Computed properties of Ce2CuAgO2S2 (P-4m2)

This crystal was built from CeCuOS (P4/nmm) by making a 1 + 1 superlattice of Cu and Ag (100) planes.

PBEsol: plane-wave DFT (VASP), gave the structure
MACE-MPA-0: machine-learned potential, relaxed for itself
r2SCAN: meta-GGA DFT (VASP), at the PBEsol geometry
SCAN+rVV10: meta-GGA DFT (VASP), at the PBEsol geometry

Computing times, on virtual CPUs of a shared Intel Xeon server
Method | k-points | One run
PBEsol (VASP) | 10×10×5 | 2.7 min on 6 CPUs
r2SCAN (VASP) | 10×10×5 | 8.4 min on 6 CPUs
SCAN+rVV10 (VASP) | 10×10×5 | 9.3 min on 6 CPUs
HSE06 (VASP) | 6×6×3 | 59 min on 16 CPUs
MACE-MPA-0 | n/a | under 1 s on 1 CPU
One run is the wall time to compute the 8-atom cell from scratch, at fixed geometry with those k-points, plus any analysis of its bands, orbitals and charges, which differs between methods.

A machine-learned potential finds that this structure, once disturbed, distorts and gains at least 35 meV per atom. The formation energy's elemental references include the S8 molecule. SCAN+rVV10 is the meta-GGA SCAN with nonlocal correlation for dispersion forces. The density of states is a broadened average over interpolated bands, and can be 20% or more from the value at the Fermi level itself. The spins were started parallel, and another order may lie lower.

The crystal is tetragonal (P-4m2). Its primitive cell in extended XYZ format, in Å:
8
Lattice="-3.8786 0 0 0 0 -3.8786 0 -8.6314 0" pbc="T T T"
O 0 -4.316 0
O -1.939 -4.316 -1.939
S 0 -7.003 -1.939
S -1.939 -1.628 0
Ag 0 0 0
Cu -1.939 0 -1.939
Ce 0 -3.058 -1.939
Ce -1.939 -5.573 0

At 0 K, MACE-MPA-0 finds it unstable, with imaginary vibration at the zone centre (down to 54i cm⁻¹).

Property | Method and value
Formation energy (eV/atom) | PBEsol gives −1.936, MACE-MPA-0 gives −1.979
Spin moment per atom (μB) | PBEsol gives 0.25, r2SCAN gives 0.25, SCAN+rVV10 gives 0.25
Volume per atom (Å³) | PBEsol gives 16.23, MACE-MPA-0 gives 17.23
Density of states within 0.4 eV of E_F (states/eV per atom) | r2SCAN gives 0.71, SCAN+rVV10 gives 0.58

It has no band gap in PBEsol.